Relaxed structures: GeSnSTe

In GeSnSTe at 2 GPa, every Ge atom was replaced by Mg, Cd or Hg. Each began in the structure of GeSnSTe, and the atoms and the lattice relaxed at 2 GPa within its symmetry.

MgSnSTe (P4/mmm), at 2 GPa, relaxed in r2SCAN (VASP):
{"group": "P4/mmm", "cell": {"a": 4.205, "c": 5.653}, "sites": [["Mg", "1a", 0, 0, 0], ["S", "1c", 0.5, 0.5, 0], ["Sn", "1d", 0.5, 0.5, 0.5], ["Te", "1b", 0, 0, 0.5]]}

MgSnSTe (P4/mmm), at 2 GPa, relaxed in PBEsol (VASP):
{"group": "P4/mmm", "cell": {"a": 4.167, "c": 5.621}, "sites": [["Mg", "1a", 0, 0, 0], ["S", "1c", 0.5, 0.5, 0], ["Sn", "1d", 0.5, 0.5, 0.5], ["Te", "1b", 0, 0, 0.5]]}

CdSnSTe (P4/mmm), at 2 GPa, relaxed in r2SCAN (VASP):
{"group": "P4/mmm", "cell": {"a": 4.235, "c": 5.708}, "sites": [["Cd", "1a", 0, 0, 0], ["S", "1c", 0.5, 0.5, 0], ["Sn", "1d", 0.5, 0.5, 0.5], ["Te", "1b", 0, 0, 0.5]]}

CdSnSTe (P4/mmm), at 2 GPa, relaxed in PBEsol (VASP):
{"group": "P4/mmm", "cell": {"a": 4.19, "c": 5.652}, "sites": [["Cd", "1a", 0, 0, 0], ["S", "1c", 0.5, 0.5, 0], ["Sn", "1d", 0.5, 0.5, 0.5], ["Te", "1b", 0, 0, 0.5]]}

HgSnSTe (P4/mmm), at 2 GPa, relaxed in r2SCAN (VASP):
{"group": "P4/mmm", "cell": {"a": 4.276, "c": 5.649}, "sites": [["Hg", "1a", 0, 0, 0], ["S", "1c", 0.5, 0.5, 0], ["Sn", "1d", 0.5, 0.5, 0.5], ["Te", "1b", 0, 0, 0.5]]}

HgSnSTe (P4/mmm), at 2 GPa, relaxed in PBEsol (VASP):
{"group": "P4/mmm", "cell": {"a": 4.219, "c": 5.614}, "sites": [["Hg", "1a", 0, 0, 0], ["S", "1c", 0.5, 0.5, 0], ["Sn", "1d", 0.5, 0.5, 0.5], ["Te", "1b", 0, 0, 0.5]]}
